Ca2Au3Ga (Pmm2)

This crystal was built from Ba2Au3Ge (Pmm2) by replacing Ge by Ga, then replacing Ba by Ca.

Structure relaxed by PBEsol in our DFT code. Relaxed separately: the hybrid HSE06 (our DFT code), the machine-learned potential PET-OMat-S and r2SCAN (our DFT code).

Computing times, on virtual CPUs of a shared AMD EPYC server
Method | k-points | One run
PBEsol (our DFT code) | 8×7×4 | 44 s on 1 CPU
r2SCAN (our DFT code) | 8×7×4 | 45 s on 1 CPU
MS0 (VASP) | 8×7×4 | not given
HSE06 (our DFT code) | 7×6×3 | 93 s on 2 CPUs
PET-OMat-S | n/a | under 1 s on 1 CPU
One run is the wall time to compute the 6-atom cell from scratch, at fixed geometry with those k-points, plus any analysis of its bands, orbitals and charges, which differs between methods.

A machine-learned potential finds that this structure, once disturbed, distorts and gains at least 5 meV per atom. HSE06 tends to make a metal's bands too wide and its moments too large, so a GGA is often nearer to measurement. The density of states is a broadened average over interpolated bands, and can be 20% or more from the value at the Fermi level itself.

The crystal is orthorhombic (Pmm2). Its primitive cell in fractional coordinates:
a, b, c = 3.512, 4.558, 8.011 Å; α, β, γ = 90°, 90°, 90°
Ga 0.5 0.5 0.8177
Ca 0 0 0.0078
Ca 0 0.5 0.4789
Au 0.5 0 0.3343
Au 0.5 0 0.6785
Au 0.5 0.5 0.1377

Property | PBEsol | HSE06 | PET-OMat-S | r2SCAN
Formation energy (eV/atom) | −0.683 | −0.671 | −0.726 | −0.752
Volume per atom (Å³) | 21.37 | 22.84 | 22.91 | 22.16
Bulk modulus (GPa) | 63 | 59 | 55 | 62
Density of states at E_F (states/eV per atom) | 0.49 | 0.41 | n/a | 0.48
Shear modulus (GPa) | 23 | 20 | 19 | 21
Debye temperature from elasticity (K) | 186 | 175 | 173 | 179
Highest phonon at Γ (cm⁻¹) | 207 | 208 | 192 | 206

It has no band gap in PBEsol. It has none in HSE06 either.

At 0 K, PBEsol finds no imaginary vibration at the zone centre, though PET-OMat-S finds it unstable, with imaginary vibration in a supercell of 24 atoms (down to 49i cm⁻¹).